Magnetic moments of BaFe4B (Pnma)

The starting structure is that of BaPd4B (Pnma), with Pd replaced by Fe.

Method
VASP relaxed the atoms and the lattice in PBE, with PBE PAW potentials (B, Fe_pv, Ba_sv_GW), a 520 eV cutoff, Gaussian smearing of 0.1 eV and 5×5×3 k-points along the computed cell's own vectors. The spins are collinear and spin–orbit coupling is left out, so no moment has an orbital part. An atom's moment is the part within a sphere round it, so the atoms' moments needn't add up to the cell's. In a test, such moments on V to Ni lay typically 0.2 to 0.4 μB from measured ordered moments.

Computing times, on virtual CPUs of a shared Intel Xeon server
Method | k-points | Work | Runs | Total CPU time
PBE (VASP) | 5×5×3 | 1 cell of 24 atoms, relaxed | 2 | 3.3 h
A total includes any relaxation, mostly from another method's geometry, and further runs for band edges, spin states, other properties or references, whose cells and meshes can differ.

The PBE formation energy is against the pure elements, each relaxed by the same method, and has no fitted corrections. In a test on known compounds, such values lay typically 0.05 eV per atom from measured enthalpies, and over 0.18 in one case of ten.

Structure
The crystal is orthorhombic, Pnma (No. 62), with a = 5.637 Å, b = 5.464 Å, c = 11.374 Å. These and the sites are of the conventional cell, and the computed one has 24 atoms.

Element | Site | Position | Spin moment in PBE (μB)
B | 4c | 0.0900, 1/4, 0.9550 | −0.18
Fe | 4c | 0.0917, 1/4, 0.7641 | 2.46
Fe | 4c | 0.0451, 3/4, 0.4438 | 2.27
Fe | 8d | 0.1809, 0.5150, 0.0803 | 1.99
Ba | 4c | 0.1995, 1/4, 0.3295 | −0.04

Results
Property | Method and value
Net spin moment of the 24-atom cell | PBE gives 32.75 μB
Formation energy | PBE gives 0.232 eV/atom
Volume | PBE gives 14.59 Å³ per atom

In PBE the state given has parallel spins, and no gap or one of under 0.1 eV. Its spins started with sizes of 3 μB on Fe. The crystal was relaxed from a start with parallel spins. No other order was tried, so the true one is left open. The relaxation kept the symmetry of the atoms and their starting spins. Any distortions of under 0.02 Å were then averaged out.

As the formation energy is positive, the crystal is unstable against its elements in this method.